Trigonal CdAlBiTe from first principles

The starting structure is a calculated one, made by putting other elements into a structure from the Materials Project or the Crystallography Open Database and relaxing it with the learned potential PET-OMat.

How was it computed?
Structure relaxed by r2SCAN in the program VASP. Also run on that structure: the hybrid HSE06 (VASP).

Computing times, on virtual CPUs of a shared Intel Xeon server
Method | k-points | One run
r2SCAN (VASP) | 7×7×7 | 1.8 min on 1 CPU
mBJ (VASP) | 7×7×7 | 2.8 min on 1 CPU
mBEEF (VASP) | 7×7×7 | 1.9 min on 1 CPU
HSE06 (VASP) | 4×4×4 | 2.1 min on 6 CPUs
M08-HX (VASP) | 4×4×4 | 4.7 min on 6 CPUs
One run is the wall time to compute the 4-atom cell from scratch, at fixed geometry with those k-points, plus any analysis of its bands, orbitals and charges, which differs between methods.

Spin-orbit coupling is left out of the properties listed below, though the crystal holds Bi and Te. The thermal expansion is from quasi-harmonic theory to first order, for the perfect crystal. Against 74 measured crystals, r2SCAN's mean coefficient was typically 10% off, and one time in ten 30% or more. PBEsol's was no worse, at 9% and 21%. The phonons were computed in supercells, with k-meshes of their own. The learned potential's expansion is only a rough guide: typically 10% off PBEsol's, and at times a third or more.

Where are the atoms?
The crystal is trigonal (R3m). Its primitive cell in POSCAR format:
CdAlBiTe
1.0
2.2726 3.9363 0
-2.2726 3.9363 0
0 -2.6242 7.498
Al Cd Te Bi
1 1 1 1
Direct
0.5007 0.5007 0.5021
0.9996 0.9996 0.9987
0.3823 0.3823 0.147
0.8723 0.8723 0.6169

What is known of its stability?
At 0 K, r2SCAN finds no imaginary vibration at the zone centre.

What does the calculation predict?
Property | Method and value
Band gap (eV) | r2SCAN gives 0.38, HSE06 gives 0.58
Formation energy (eV/atom) | r2SCAN gives −0.283
Volume per atom (Å³) | r2SCAN gives 33.54
Mean linear thermal expansion coefficient at 300 K (10⁻⁶/K) | r2SCAN gives 6.60

In r2SCAN the gap is direct; the valence edge is mainly Bi p and Te p; the conduction edge is mainly Al s and Bi s. M08-HX typically makes a semiconductor's gap 2.1 eV too wide. The hybrid M08-HX in the program VASP disagrees on the band gap, giving 2.55 eV. Local-orbital PBEsol+D3(BJ) in the program GPAW disagrees on the band gap, giving 0.00 eV.